Mg4HfGeO8 (F-43m)

This crystal was derived from Mg4HfSnO8 (F-43m; itself made from Mg2SnO4 by substitution) by replacing Sn by Ge.

Method
Structure relaxed by r2SCAN in our DFT code. Also run on that structure: the hybrid HSE06 (VASP).

Computing times, on virtual CPUs of a shared AMD EPYC server
Method | k-points | One run
r2SCAN (our DFT code) | 5×5×5 | 33 s on 1 CPU
r2SCAN (VASP) | 5×5×5 | not given
MGGAC (VASP) | 5×5×5 | not given
revTPSS (VASP) | 5×5×5 | not given
DD-r2SCANH (VASP) | 3×3×3 | not given
HSE06 (VASP) | 3×3×3 | not given
HSE06+BSE (VASP) | 5×5×5 | not given
One run is the wall time to compute the 14-atom cell from scratch, at fixed geometry with those k-points, plus any analysis of its bands, orbitals and charges, which differs between methods. One run of DD-r2SCANH (VASP) leaves out the run for its permittivity. The time of a method with +BSE in its name includes its semilocal bands and screening, but not the run whose gap it borrows.

For the thermal conductivity, force constants were fitted to randomly displaced supercells, with k-meshes of their own, for the phonons' Boltzmann equation with three-phonon, four-phonon and isotope scattering. The crystal is perfect, ordered and at its 0 K volume, and conduction and scattering by electrons are left out. With r2SCAN or PBEsol, half of about 90 measured crystals came within a fifth and nine in ten within a factor of 2, not counting the softest and most anharmonic, for which no value is given. Heat that tunnels between modes is added, by Wigner's formula.

Structure
data_Mg4HfGeO8
_symmetry_space_group_name_H-M 'F-43m'
_symmetry_Int_Tables_number 216
_cell_length_a 8.445
_cell_length_b 8.445
_cell_length_c 8.445
_cell_angle_alpha 90
_cell_angle_beta 90
_cell_angle_gamma 90
loop_
_atom_site_label
_atom_site_fract_x
_atom_site_fract_y
_atom_site_fract_z
O1 0.1267 0.1267 0.8733
O2 0.1329 0.1329 0.3671
Mg1 0.1269 0.1269 0.1269
Ge1 0.25 0.25 0.75
Hf1 0 0 0.5

Properties
Band gap (eV): r2SCAN gives 4.09, HSE06 gives 5.15
Formation energy (eV/atom): r2SCAN gives −2.897
Volume per atom (Å³): r2SCAN gives 10.76
Mean lattice thermal conductivity at 300 K (W/(m K)): r2SCAN gives 12.2

In r2SCAN the gap is nearly direct; the valence edge is mainly O p. The hybrid DD-r2SCANH in the program VASP disagrees on the band gap, giving 6.83 eV. Excitons were added by the Bethe-Salpeter equation (HSE06+BSE, in VASP), on PBEsol bands moved rigidly to the gap of HSE06. The equation's k-mesh and limited bands can put its refractive index 5% off, or 10% near the absorption edge. HSE06's gap is often 1 to 3 eV too narrow in a wide-gap crystal, and about 1 eV in a thin film, which puts the excitons too low by as much, and an index up to 15% too high. In HSE06+BSE, the mean refractive index at 589 nm is 1.89.

Stability
At 0 K, r2SCAN finds no imaginary vibration at the zone centre, though the machine-learned potential PET-OMat-S finds it unstable against strain.